Relaxed structures: TiZrTaSe6

Biaxial strain was applied to TiZrTaSe6 in the (0001) plane. Positive strain is tensile. The atoms and the rest of the lattice relaxed, so that the only stress is the imposed one.

TiZrTaSe6 (P3m1), relaxed in LDA (VASP):
{"group": "P3m1", "cell": {"a": 3.514, "c": 17.767}, "sites": [["Se", "1b", "1/3", "2/3", 0.0925], ["Se", "1b", "1/3", "2/3", 0.427], ["Se", "1b", "1/3", "2/3", 0.7507], ["Se", "1c", "2/3", "1/3", 0.2456], ["Se", "1c", "2/3", "1/3", 0.5806], ["Se", "1c", "2/3", "1/3", 0.9035], ["Ta", "1a", 0, 0, 0.3363], ["Ti", "1a", 0, 0, 0.6659], ["Zr", "1a", 0, 0, 0.9979]]}

TiZrTaSe6 (P3m1), -0.75% biaxial strain in the (0001) plane, relaxed in r2SCAN+rVV10 (our DFT code):
{"group": "P3m1", "cell": {"a": 3.582, "c": 18.559}, "sites": [["Se", "1b", "1/3", "2/3", 0.0881], ["Se", "1b", "1/3", "2/3", 0.4218], ["Se", "1b", "1/3", "2/3", 0.7467], ["Se", "1c", "2/3", "1/3", 0.2501], ["Se", "1c", "2/3", "1/3", 0.5843], ["Se", "1c", "2/3", "1/3", 0.9091], ["Ta", "1a", 0, 0, 0.3359], ["Ti", "1a", 0, 0, 0.6657], ["Zr", "1a", 0, 0, 0.9984]]}

TiZrTaSe6 (P3m1), -0.75% biaxial strain in the (0001) plane, relaxed in rVV10 (our DFT code):
{"group": "P3m1", "cell": {"a": 3.617, "c": 18.629}, "sites": [["Se", "1b", "1/3", "2/3", 0.0894], ["Se", "1b", "1/3", "2/3", 0.4235], ["Se", "1b", "1/3", "2/3", 0.7479], ["Se", "1c", "2/3", "1/3", 0.2485], ["Se", "1c", "2/3", "1/3", 0.583], ["Se", "1c", "2/3", "1/3", 0.9076], ["Ta", "1a", 0, 0, 0.336], ["Ti", "1a", 0, 0, 0.6657], ["Zr", "1a", 0, 0, 0.9983]]}

TiZrTaSe6 (P3m1), -0.75% biaxial strain in the (0001) plane, relaxed in LDA (VASP):
{"group": "P3m1", "cell": {"a": 3.488, "c": 17.843}, "sites": [["Se", "1b", "1/3", "2/3", 0.0928], ["Se", "1b", "1/3", "2/3", 0.4273], ["Se", "1b", "1/3", "2/3", 0.7509], ["Se", "1c", "2/3", "1/3", 0.2454], ["Se", "1c", "2/3", "1/3", 0.5804], ["Se", "1c", "2/3", "1/3", 0.903], ["Ta", "1a", 0, 0, 0.3364], ["Ti", "1a", 0, 0, 0.6659], ["Zr", "1a", 0, 0, 0.9978]]}

TiZrTaSe6 (P3m1), +0.75% biaxial strain in the (0001) plane, relaxed in r2SCAN+rVV10 (our DFT code):
{"group": "P3m1", "cell": {"a": 3.636, "c": 18.415}, "sites": [["Se", "1b", "1/3", "2/3", 0.0875], ["Se", "1b", "1/3", "2/3", 0.4214], ["Se", "1b", "1/3", "2/3", 0.7458], ["Se", "1c", "2/3", "1/3", 0.2509], ["Se", "1c", "2/3", "1/3", 0.5847], ["Se", "1c", "2/3", "1/3", 0.9097], ["Ta", "1a", 0, 0, 0.3362], ["Ti", "1a", 0, 0, 0.6655], ["Zr", "1a", 0, 0, 0.9984]]}

TiZrTaSe6 (P3m1), +0.75% biaxial strain in the (0001) plane, relaxed in rVV10 (our DFT code):
{"group": "P3m1", "cell": {"a": 3.671, "c": 18.459}, "sites": [["Se", "1b", "1/3", "2/3", 0.0888], ["Se", "1b", "1/3", "2/3", 0.4231], ["Se", "1b", "1/3", "2/3", 0.7474], ["Se", "1c", "2/3", "1/3", 0.2491], ["Se", "1c", "2/3", "1/3", 0.5833], ["Se", "1c", "2/3", "1/3", 0.9082], ["Ta", "1a", 0, 0, 0.3362], ["Ti", "1a", 0, 0, 0.6657], ["Zr", "1a", 0, 0, 0.9982]]}

TiZrTaSe6 (P3m1), +0.75% biaxial strain in the (0001) plane, relaxed in LDA (VASP):
{"group": "P3m1", "cell": {"a": 3.54, "c": 17.7}, "sites": [["Se", "1b", "1/3", "2/3", 0.0922], ["Se", "1b", "1/3", "2/3", 0.4268], ["Se", "1b", "1/3", "2/3", 0.7502], ["Se", "1c", "2/3", "1/3", 0.246], ["Se", "1c", "2/3", "1/3", 0.5807], ["Se", "1c", "2/3", "1/3", 0.904], ["Ta", "1a", 0, 0, 0.3364], ["Ti", "1a", 0, 0, 0.6658], ["Zr", "1a", 0, 0, 0.9979]]}

TiZrTaSe6 (P3m1), +1.5% biaxial strain in the (0001) plane, relaxed in LDA (VASP):
{"group": "P3m1", "cell": {"a": 3.567, "c": 17.64}, "sites": [["Se", "1b", "1/3", "2/3", 0.0918], ["Se", "1b", "1/3", "2/3", 0.4265], ["Se", "1b", "1/3", "2/3", 0.7498], ["Se", "1c", "2/3", "1/3", 0.2465], ["Se", "1c", "2/3", "1/3", 0.581], ["Se", "1c", "2/3", "1/3", 0.9043], ["Ta", "1a", 0, 0, 0.3365], ["Ti", "1a", 0, 0, 0.6657], ["Zr", "1a", 0, 0, 0.9979]]}

TiZrTaSe6 (P3m1), +1.5% biaxial strain in the (0001) plane, other dimensions held, relaxed in r2SCAN+rVV10 (our DFT code):
{"group": "P3m1", "cell": {"a": 3.663, "c": 18.483}, "sites": [["Se", "1b", "1/3", "2/3", 0.0866], ["Se", "1b", "1/3", "2/3", 0.4206], ["Se", "1b", "1/3", "2/3", 0.7449], ["Se", "1c", "2/3", "1/3", 0.2518], ["Se", "1c", "2/3", "1/3", 0.5854], ["Se", "1c", "2/3", "1/3", 0.9107], ["Ta", "1a", 0, 0, 0.3362], ["Ti", "1a", 0, 0, 0.6654], ["Zr", "1a", 0, 0, 0.9984]]}

TiZrTaSe6 (P3m1), +1.5% biaxial strain in the (0001) plane, other dimensions held, relaxed in rVV10 (our DFT code):
{"group": "P3m1", "cell": {"a": 3.699, "c": 18.544}, "sites": [["Se", "1b", "1/3", "2/3", 0.0879], ["Se", "1b", "1/3", "2/3", 0.4222], ["Se", "1b", "1/3", "2/3", 0.7465], ["Se", "1c", "2/3", "1/3", 0.25], ["Se", "1c", "2/3", "1/3", 0.5841], ["Se", "1c", "2/3", "1/3", 0.9092], ["Ta", "1a", 0, 0, 0.3361], ["Ti", "1a", 0, 0, 0.6656], ["Zr", "1a", 0, 0, 0.9983]]}

TiZrTaSe6 (P3m1), +1.5% biaxial strain in the (0001) plane, other dimensions held, relaxed in LDA (VASP):
{"group": "P3m1", "cell": {"a": 3.567, "c": 17.766}, "sites": [["Se", "1b", "1/3", "2/3", 0.0913], ["Se", "1b", "1/3", "2/3", 0.4259], ["Se", "1b", "1/3", "2/3", 0.7494], ["Se", "1c", "2/3", "1/3", 0.2469], ["Se", "1c", "2/3", "1/3", 0.5815], ["Se", "1c", "2/3", "1/3", 0.9049], ["Ta", "1a", 0, 0, 0.3364], ["Ti", "1a", 0, 0, 0.6658], ["Zr", "1a", 0, 0, 0.9979]]}
